Relaxed structures: MoSTe

The amount of V in MoSTe was varied, by putting it in place of one Mo atom (site 4 of 4) in cells of 36 and 12 atoms. In each cell the atoms and the lattice relaxed.

MoSTe (P3m1), relaxed in rev-vdW-DF2 (VASP):
{"group": "P3m1", "cell": {"a": 3.349, "c": 26.407}, "sites": [["Mo", "1a", 0, 0, 0.381], ["Mo", "1a", 0, 0, 0.8821], ["Mo", "1c", "2/3", "1/3", 0.106], ["Mo", "1c", "2/3", "1/3", 0.6309], ["S", "1a", 0, 0, 0.0502], ["S", "1a", 0, 0, 0.5736], ["S", "1a", 0, 0, 0.688], ["S", "1c", "2/3", "1/3", 0.9379], ["Te", "1a", 0, 0, 0.1785], ["Te", "1c", "2/3", "1/3", 0.3095], ["Te", "1c", "2/3", "1/3", 0.4526], ["Te", "1c", "2/3", "1/3", 0.8096]]}

V substituting for Mo (site 4 of 4) in MoSTe (P3m1), 8.33% V, relaxed in rev-vdW-DF2 (VASP) (doubtful):
{"group": "P31m", "cell": {"a": 5.805, "c": 26.321}, "sites": [["Mo", "1a", 0, 0, 0.3809], ["Mo", "2b", "1/3", "2/3", 0.3809], ["Mo", "2b", "1/3", "2/3", 0.8835], ["Mo", "3c", 0, 0.6666, 0.1052], ["Mo", "3c", 0, 0.6666, 0.6313], ["S", "1a", 0, 0, 0.0493], ["S", "1a", 0, 0, 0.5739], ["S", "1a", 0, 0, 0.6888], ["S", "2b", "1/3", "2/3", 0.0493], ["S", "2b", "1/3", "2/3", 0.5739], ["S", "2b", "1/3", "2/3", 0.6888], ["S", "3c", 0, 0.6747, 0.9364], ["Te", "1a", 0, 0, 0.1779], ["Te", "2b", "1/3", "2/3", 0.1779], ["Te", "3c", 0, 0.6667, 0.3092], ["Te", "3c", 0, 0.6667, 0.4527], ["Te", "3c", 0, 0.6703, 0.811], ["V", "1a", 0, 0, 0.8831]]}
